Relaxed structures: ZrTi3Mo4Si8

A uniaxial stress strained ZrTi3Mo4Si8 along [100]. Positive strain is tensile. Indices refer to the conventional cell of the ordered crystal (C2). The atoms and the rest of the lattice relaxed, so that the only stress is the imposed one.

ZrTi3Mo4Si8 (C2), -0.75% uniaxial strain along [100], relaxed in PBEsol:
{"group": "C2", "cell": {"a": 5.867, "b": 10.287, "c": 8.44, "beta": 110.34}, "sites": [["Mo", "2a", 0, 0.4842, 0], ["Mo", "2b", 0, 0.2331, 0.5], ["Mo", "4c", 0.2417, 0.9834, 0.4873], ["Si", "4c", 0.1083, 0.3264, 0.2498], ["Si", "4c", 0.1115, 0.5571, 0.749], ["Si", "4c", 0.1332, 0.0683, 0.7426], ["Si", "4c", 0.1449, 0.8178, 0.2493], ["Ti", "2a", 0, 0.9845, 0], ["Ti", "4c", 0.2448, 0.7324, 0.9884], ["Zr", "2b", 0, 0.7334, 0.5]]}

ZrTi3Mo4Si8 (C2), -1.5% uniaxial strain along [100], relaxed in PBEsol:
{"group": "C2", "cell": {"a": 5.823, "b": 10.338, "c": 8.44, "beta": 110.17}, "sites": [["Mo", "2a", 0, 0.5162, 0], ["Mo", "2b", 0, 0.2669, 0.5], ["Mo", "4c", 0.2466, 0.0171, 0.4878], ["Si", "4c", 0.1054, 0.1818, 0.2492], ["Si", "4c", 0.1099, 0.4304, 0.7428], ["Si", "4c", 0.1371, 0.9431, 0.7492], ["Si", "4c", 0.1401, 0.6729, 0.2498], ["Ti", "2a", 0, 0.0161, 0], ["Ti", "4c", 0.2436, 0.7681, 0.9887], ["Zr", "2b", 0, 0.7678, 0.5]]}

ZrTi3Mo4Si8 (C2), -2.25% uniaxial strain along [100], relaxed in PBEsol:
{"group": "C2", "cell": {"a": 5.779, "b": 10.386, "c": 8.444, "beta": 110.0}, "sites": [["Mo", "2a", 0, 0.5166, 0], ["Mo", "2b", 0, 0.2668, 0.5], ["Mo", "4c", 0.2479, 0.0177, 0.4886], ["Si", "4c", 0.1064, 0.1814, 0.2492], ["Si", "4c", 0.1107, 0.429, 0.7433], ["Si", "4c", 0.1366, 0.9433, 0.7496], ["Si", "4c", 0.1385, 0.6724, 0.2496], ["Ti", "2a", 0, 0.0167, 0], ["Ti", "4c", 0.2436, 0.7686, 0.9889], ["Zr", "2b", 0, 0.769, 0.5]]}

ZrTi3Mo4Si8 (C2), -2.25% uniaxial strain along [100], other dimensions held, relaxed in PBEsol:
{"group": "C2", "cell": {"a": 5.779, "b": 10.249, "c": 8.412, "beta": 110.09}, "sites": [["Mo", "2a", 0, 0.5163, 0], ["Mo", "2b", 0, 0.2668, 0.5], ["Mo", "4c", 0.2469, 0.0172, 0.4885], ["Si", "4c", 0.106, 0.1818, 0.2489], ["Si", "4c", 0.1109, 0.4301, 0.7434], ["Si", "4c", 0.1364, 0.9427, 0.7496], ["Si", "4c", 0.1394, 0.6736, 0.2495], ["Ti", "2a", 0, 0.0162, 0], ["Ti", "4c", 0.2438, 0.7681, 0.9891], ["Zr", "2b", 0, 0.7678, 0.5]]}
